Crystal record: BaSrAu2AsP (C2221)

BaSrAu2AsP was modelled from SrAuP (I-4m2) by making a 1 + 1 superlattice of Sr and Ba (001) planes (on the ordered crystal's own axes), then replacing 50% of the P by As in an ordered pattern.

The geometry is from r2SCAN (our DFT code, 500 eV cutoff) under symmetry constraints. Values from the hybrid HSE06 (our DFT code), PBEsol (our DFT code) and the machine-learned potential PET-MAD-S 1.6 follow a separate relaxation.

Computing times, on virtual CPUs of a shared Intel Xeon server
Method | k-points | One run
r2SCAN (our DFT code) | 5×5×5 | 4.9 min on 2 CPUs
r2SCAN (VASP) | 5×5×5 | not given
PBEsol (our DFT code) | 5×5×5 | 2.4 min on 2 CPUs
r2SCAN (our DFT code, second run) | 5×5×5 | 4.3 min on 1 CPU
HSE06 (our DFT code) | 5×5×5 | 3.5 min on 8 CPUs
PET-MAD-S 1.6 | n/a | under 1 s on 1 CPU
One run is the wall time to compute the 12-atom cell from scratch, at fixed geometry with those k-points, plus any analysis of its bands, orbitals and charges, which differs between methods.

The formation energy's elemental references include orthorhombic P. HSE06 tends to make a metal's bands too wide and its moments too large, so a GGA is often nearer to measurement. The density of states is a broadened average over interpolated bands, and can be 20% or more from the value at the Fermi level itself.

Method | Formation energy (eV/atom) | Volume per atom (Å³) | Bulk modulus (GPa) | Density of states within 0.4 eV of E_F (states/eV per atom)
r2SCAN | −0.956 | 25.52 | n/a | 0.19
HSE06 | −0.884 | 25.52 | n/a | 0.12
PBEsol | −0.844 | 24.67 | n/a | 0.27
PET-MAD-S 1.6 | −0.964 | 25.48 | 61 | n/a

It has no band gap in r2SCAN. It has none in HSE06 either.

At 0 K, PET-MAD-S 1.6 finds no imaginary vibration in a supercell of 48 atoms.

The crystal is orthorhombic (C2221). Its primitive cell in extended XYZ format, in Å:
12
Lattice="-4.4505 4.4505 0 -4.4528 -4.4528 0 -2.2252 2.2252 7.727" pbc="T T T"
As -2.226 -0.001 2.666
As -6.677 -0.002 5.061
P -6.677 -0.002 2.626
P -6.676 4.45 5.101
Ba -0.018 0.018 0
Ba -4.433 -0.02 0
Sr -4.451 2.225 3.861
Sr -8.903 2.224 3.866
Au -4.538 4.449 6.356
Au -4.364 0 6.356
Au -6.678 2.136 1.371
Au -6.677 -2.14 1.371